Sc4C2SSe (P-6m2)

The starting structure is a calculated one from the Open Quantum Materials Database.

Structure relaxed by PBEsol in a DFT program. Relaxed separately: the machine-learned potential PET-OMAD-S, r2SCAN and the hybrid HSE06.

Computing times, on virtual CPUs of a shared AMD EPYC server
Method | k-points | One run
PBEsol | 12×12×3 | 30 s on 1 CPU
r2SCAN | 12×12×3 | 39 s on 1 CPU
HSE06 | 10×10×3 | 56 s on 4 CPUs
HSE12 | 10×10×3 | 63 s on 4 CPUs
PET-OMAD-S | n/a | under 1 s on 1 CPU
One run is the wall time to compute the 8-atom cell from scratch, at fixed geometry with those k-points, plus any analysis of its bands, orbitals and charges, which differs between methods.

The formation energy's elemental references include diamond-cubic C and the S8 molecule. HSE06 tends to make a metal's bands too wide and its moments too large, so a GGA is often nearer to measurement. The density of states is a broadened average over interpolated bands, and can be 20% or more from the value at the Fermi level itself.

data_Sc4C2SSe
_symmetry_space_group_name_H-M 'P-6m2'
_symmetry_Int_Tables_number 187
_cell_length_a 3.435
_cell_length_b 3.435
_cell_length_c 12.022
_cell_angle_alpha 90
_cell_angle_beta 90
_cell_angle_gamma 120
loop_
_atom_site_label
_atom_site_fract_x
_atom_site_fract_y
_atom_site_fract_z
C1 0.3333 0.6667 0.2548
S1 0 0 0.5
Sc1 0.6667 0.3333 0.3562
Sc2 0 0 0.1551
Se1 0.6667 0.3333 0

At 0 K, PBEsol finds no imaginary vibration in a supercell of 256 atoms.

Property | Method and value
Formation energy (eV/atom) | PBEsol gives −1.328, PET-OMAD-S gives −1.328, r2SCAN gives −1.516, HSE06 gives −1.464
Volume per atom (Å³) | PBEsol gives 15.36, PET-OMAD-S gives 15.36, r2SCAN gives 15.85, HSE06 gives 15.76
Bulk modulus (GPa) | PBEsol gives 130, PET-OMAD-S gives 119
Density of states at E_F (states/eV per atom) | PBEsol gives 0.11, r2SCAN gives 0.05
Shear modulus (GPa) | PBEsol gives 92, PET-OMAD-S gives 89
Debye temperature from elasticity (K) | PBEsol gives 616, PET-OMAD-S gives 604

It has no band gap in PBEsol, and the states at the Fermi level are mainly Sc d.